Computed properties of CrTa3N4 (R-3m)

CrTa3N4 was built from TiNb3N4 (R-3m; itself made from NbN by substitution) by replacing Ti by Cr, then replacing Nb by Ta.

How was it computed?
The geometry is from PBE (VASP, 520 eV cutoff) under symmetry constraints. Values from the machine-learned potential MACE-MPA-0 follow a separate relaxation.

Computing times, on virtual CPUs of a shared server
Method | k-points | One run
PBE (VASP) | 14×14×14 | 3.2 min on 16 CPUs
MACE-MPA-0 | n/a | under 1 s on 1 CPU
One run is the wall time to compute the 8-atom cell from scratch, at fixed geometry with those k-points, plus any analysis of its bands, orbitals and charges, which differs between methods.

A machine-learned potential finds that this structure, once disturbed, distorts and gains at least 62 meV per atom. The density of states is a broadened average over interpolated bands, and can be 20% or more from the value at the Fermi level itself. The spins were started parallel, and another order may lie lower.

Where are the atoms?
The crystal is trigonal, R-3m (No. 166, hexagonal axes), with a = 3.089 Å, c = 30.013 Å. Its sites are N 6c (0, 0, 0.3764), 6c (0, 0, 0.1288); Cr 3b (0, 0, 1/2); Ta 6c (0, 0, 0.2475), 3a (0, 0, 0).

What is known of its stability?
At 0 K, MACE-MPA-0 finds it unstable against strain.

What does the calculation predict?
Property | PBE | MACE-MPA-0
Formation energy (eV/atom) | −0.744 | −0.825
Spin moment per atom (μB) | 0.28 | n/a
Volume per atom (Å³) | 10.34 | 10.22
Density of states at E_F (states/eV per atom) | 0.46 | n/a

It has no band gap in PBE, and the states at the Fermi level are mainly Ta d and Cr d. In Quantum ESPRESSO, PBE converged to another spin state.